Crystal record: La2Ga2ZnCd (P-3m1)

This crystal was derived from LaPdZn (P63/mmc) by making a 2 + 2 superlattice of Zn and Cd (0001) planes, then replacing Pd by Ga.

Structure relaxed by r2SCAN in a DFT program. Also run on that structure: the hybrid HSE06. Relaxed separately: PBEsol and the machine-learned potential MACE-MPA-0.

Computing times, on virtual CPUs of a shared Intel Xeon server
Method | k-points | One run
r2SCAN | 8×8×2 | 2.7 min on 1 CPU
PBEsol | 8×8×2 | 84 s on 1 CPU
r2SCAN+rVV10 | 8×8×2 | 94 s on 1 CPU
HSE06 | 8×8×2 | 2.5 min on 8 CPUs
MACE-MPA-0 | n/a | under 1 s on 1 CPU
One run is the wall time to compute the 12-atom cell from scratch, at fixed geometry with those k-points, plus any analysis of its bands, orbitals and charges, which differs between methods.

A machine-learned potential finds that this structure, once disturbed, distorts and gains at least 22 meV per atom. HSE06 tends to make a metal's bands too wide and its moments too large, so a GGA is often nearer to measurement. The density of states is a broadened average over interpolated bands, and can be 20% or more from the value at the Fermi level itself.

Trigonal, P-3m1 (No. 164), with a = 4.613 Å, c = 16.020 Å
Cd 2d (1/3, 2/3, 0.3704)
Zn 2d (2/3, 1/3, 0.1192)
Ga 2d (1/3, 2/3, 0.1212), 2d (2/3, 1/3, 0.3724)
La 1a (0, 0, 0), 1b (0, 0, 1/2), 2c (0, 0, 0.2440)

Formation energy (eV/atom): r2SCAN gives −0.574, PBEsol gives −0.502, MACE-MPA-0 gives −0.522
Volume per atom (Å³): r2SCAN gives 24.60, PBEsol gives 23.50, MACE-MPA-0 gives 24.19
Bulk modulus (GPa): MACE-MPA-0 gives 50
Density of states within 0.4 eV of E_F (states/eV per atom): r2SCAN gives 0.65, HSE06 gives 0.52, PBEsol gives 0.77
Highest phonon at Γ (cm⁻¹): PBEsol gives 195, MACE-MPA-0 gives 181

It has no band gap in r2SCAN, and the states at the Fermi level are mainly La d and Ga p. It has none in HSE06 either.

At 0 K, PBEsol finds it unstable, with imaginary vibration at the zone centre (down to 121i cm⁻¹).